Relaxed structures: CrO2

In CrO2, every Cr atom was replaced by V, W or Pb. Each began in the structure of CrO2, and the atoms and the lattice relaxed within its symmetry.

PbO2 (P42/mnm), held on the lattice of CrO2, relaxed in r2SCAN (VASP):
{"group": "P4_2/mnm", "cell": {"a": 4.418, "c": 2.919}, "sites": [["O", "4f", 0.2011, 0.2011, 0], ["Pb", "2b", 0, 0, 0.5]]}

PbO2 (P42/mnm), held on the lattice of CrO2, relaxed in PBEsol (VASP):
{"group": "P4_2/mnm", "cell": {"a": 4.395, "c": 2.89}, "sites": [["O", "4f", 0.2017, 0.2017, 0], ["Pb", "2b", 0, 0, 0.5]]}
